Tetragonal Ca3HfTiO7 from first principles

This crystal was modelled from Sr3HfTiO7 (I4mm; itself made from Sr3Ti2O7 by substitution) by replacing Sr by Ca.

We optimised the atoms and lattice with plane-wave r2SCAN in VASP, keeping the symmetry. We then ran the hybrid PBE0 (VASP) on the result. For comparison we relaxed it with PBEsol (Quantum ESPRESSO).

Computing times, on virtual CPUs of a shared Intel Xeon server
Method | k-points | One run
r2SCAN (VASP) | 6×6×6 | not given
PBEsol (Quantum ESPRESSO) | 6×6×6 | 2.8 min on 8 CPUs
mBJ (VASP) | 6×6×6 | not given
PBE0 (VASP) | 3×3×3 | not given
One run is the wall time to compute the 12-atom cell from scratch, at fixed geometry with those k-points, plus any analysis of its bands, orbitals and charges, which differs between methods.

A machine-learned potential finds that this structure, once disturbed, distorts and gains at least 86 meV per atom. The PBE0 k-mesh misses a band edge, which was reached by a step of 0.16 eV along the r2SCAN bands.

Property | Method and value
Band gap (eV) | r2SCAN gives 2.18, PBE0 gives 3.93, PBEsol gives 1.69
Formation energy (eV/atom) | r2SCAN gives −3.446, PBEsol gives −3.209
Volume per atom (Å³) | r2SCAN gives 12.99, PBEsol gives 12.90
Harmonic-mean electron mass (m_e) | r2SCAN gives 0.709
Harmonic-mean hole mass (m_e) | r2SCAN gives 1.35

In r2SCAN the gap is indirect; the valence edge is mainly O p; the conduction edge is mainly Ti d. mBJ in the program VASP disagrees on the harmonic-mean electron mass, giving 0.916 m_e.

At 0 K, the machine-learned potential MACE-MPA-0 finds it unstable, with imaginary vibration at the zone centre (down to 145i cm⁻¹).

The crystal is tetragonal, I4mm (No. 107), with a = 3.972 Å, c = 19.756 Å. Its sites are O 4b (0, 1/2, 0.0995), 2a (0, 0, 0.1982), 2a (0, 0, 0.0042), 4b (0, 1/2, 0.3997), 2a (0, 0, 0.7948); Ti 2a (0, 0, 0.1023); Ca 2a (0, 0, 0.6833), 2a (0, 0, 0.5079), 2a (0, 0, 0.3118); Hf 2a (0, 0, 0.8991).